Crystal record: Ta2Nb2FePt (Cmme)

Ta2Nb2FePt was derived from TaNbNi (Fmmm) by replacing Ni by Fe, then making a 1 + 1 superlattice of Fe and Pt (100) planes ({001} on the underlying tetragonal axes).

r2SCAN: meta-GGA DFT (our DFT code), gave the structure
HSE06: hybrid DFT (our DFT code), relaxed for itself
PBEsol: plane-wave DFT (our DFT code), relaxed for itself
HISS+SOC: hybrid DFT (our DFT code), at the r2SCAN geometry

Computing times, on virtual CPUs of a shared AMD EPYC server
Method | k-points | One run
r2SCAN (our DFT code) | 6×5×5 | 78 s on 1 CPU
r2SCAN (VASP) | 6×5×5 | not given
PBEsol (our DFT code) | 6×5×5 | 50 s on 1 CPU
TASK (VASP) | 6×5×5 | not given
r2SCAN (our DFT code, second run) | 6×5×5 | 64 s on 1 CPU
HISS+SOC (our DFT code) | 6×5×5 | 10 min on 16 CPUs
HSE06 (our DFT code) | 6×5×5 | 1.8 min on 6 CPUs
One run is the wall time to compute the 12-atom cell from scratch, at fixed geometry with those k-points, plus any analysis of its bands, orbitals and charges, which differs between methods.

The properties listed below are for a state with no moment on Fe. HSE06 tends to make a metal's bands too wide and its moments too large, so a GGA is often nearer to measurement. HISS+SOC tends to make a metal's bands too wide and its moments too large, so a GGA is often nearer to measurement. HISS is a doubly range-separated hybrid on PBE, with exact exchange only at middle range. The density of states is a broadened average over interpolated bands, and can be 20% or more from the value at the Fermi level itself.

data_Ta2Nb2FePt
_symmetry_space_group_name_H-M 'Cmme'
_symmetry_Int_Tables_number 67
_cell_length_a 8.624
_cell_length_b 8.935
_cell_length_c 5.163
_cell_angle_alpha 90
_cell_angle_beta 90
_cell_angle_gamma 90
loop_
_atom_site_label
_atom_site_fract_x
_atom_site_fract_y
_atom_site_fract_z
Pt1 0.25 0 0
Fe1 0.25 0 0.5
Nb1 0.1583 0.25 0.2648
Ta1 0 0.0921 0.7324

Property | Method and value
Formation energy (eV/atom) | r2SCAN gives −0.211, HSE06 gives −0.104, PBEsol gives −0.286
Volume per atom (Å³) | r2SCAN gives 16.58, HSE06 gives 16.48, PBEsol gives 16.26
Bulk modulus (GPa) | PBEsol gives 231
Density of states within 0.4 eV of E_F (states/eV per atom) | r2SCAN gives 0.90, HSE06 gives 0.61, PBEsol gives 0.97, HISS+SOC gives 0.59
Shear modulus (GPa) | PBEsol gives 68
Debye temperature from elasticity (K) | PBEsol gives 296

It has no band gap in r2SCAN. It has none in HISS+SOC or HSE06 either. The machine-learned potential SevenNet-0 disagrees on the shear modulus, giving 37 GPa.

At 0 K, PBEsol finds no imaginary vibration at the zone centre.